Relaxed structures: LaRh3

A uniaxial stress strained LaRh3 along [11-20]. Positive strain is tensile. The atoms and the rest of the lattice relaxed, so that the only stress is the imposed one.

LaRh3 (R-3m), relaxed in PBEsol (VASP):
{"group": "R-3m", "cell": {"a": 5.274, "c": 26.306}, "sites": [["La", "3a", 0, 0, 0], ["La", "6c", 0, 0, 0.1388], ["Rh", "3b", 0, 0, 0.5], ["Rh", "6c", 0, 0, 0.3326], ["Rh", "18h", 0.0015, 0.5007, 0.081]]}

LaRh3 (R-3m), -2% uniaxial strain along [11-20], relaxed in PBEsol (VASP):
{"group": "C2/m", "cell": {"a": 9.25, "b": 5.169, "c": 9.254, "beta": 108.19}, "sites": [["La", "2a", 0, 0, 0], ["La", "4i", 0.1376, 0, 0.4161], ["Rh", "2d", 0, 0.5, 0.5], ["Rh", "4i", 0.0735, 0.5, 0.2334], ["Rh", "4i", 0.1809, 0.5, 0.0019], ["Rh", "8j", 0.17, 0.2497, 0.7522]]}

LaRh3 (R-3m), -1% uniaxial strain along [11-20], relaxed in PBEsol (VASP):
{"group": "C2/m", "cell": {"a": 9.208, "b": 5.222, "c": 9.242, "beta": 108.36}, "sites": [["La", "2a", 0, 0, 0], ["La", "4i", 0.1378, 0, 0.4163], ["Rh", "2d", 0, 0.5, 0.5], ["Rh", "4i", 0.0745, 0.5, 0.2349], ["Rh", "4i", 0.1795, 0.5, 0.002], ["Rh", "8j", 0.1699, 0.2501, 0.7528]]}

LaRh3 (R-3m), +1% uniaxial strain along [11-20], relaxed in PBEsol (VASP):
{"group": "C2/m", "cell": {"a": 9.078, "b": 5.327, "c": 9.301, "beta": 109.75}, "sites": [["La", "2a", 0, 0, 0], ["La", "4i", 0.1394, 0, 0.4164], ["Rh", "2d", 0, 0.5, 0.5], ["Rh", "4i", 0.0848, 0.5, 0.2484], ["Rh", "4i", 0.1595, 0.5, 0.0021], ["Rh", "8j", 0.1678, 0.252, 0.7597]]}

LaRh3 (R-3m), +2% uniaxial strain along [11-20], relaxed in PBEsol (VASP):
{"group": "C2/m", "cell": {"a": 9.037, "b": 5.38, "c": 9.294, "beta": 110.0}, "sites": [["La", "2a", 0, 0, 0], ["La", "4i", 0.1396, 0, 0.4164], ["Rh", "2d", 0, 0.5, 0.5], ["Rh", "4i", 0.0865, 0.5, 0.2502], ["Rh", "4i", 0.1579, 0.5, 0.0021], ["Rh", "8j", 0.1674, 0.2527, 0.7604]]}

LaRh3 (R-3m), +2% uniaxial strain along [11-20], other dimensions held, relaxed in PBEsol (VASP):
{"group": "C2/m", "cell": {"a": 9.136, "b": 5.38, "c": 9.282, "beta": 109.15}, "sites": [["La", "2a", 0, 0, 0], ["La", "4i", 0.1389, 0, 0.4159], ["Rh", "2d", 0, 0.5, 0.5], ["Rh", "4i", 0.0822, 0.5, 0.2462], ["Rh", "4i", 0.1618, 0.5, 0.0025], ["Rh", "8j", 0.1685, 0.2519, 0.7592]]}
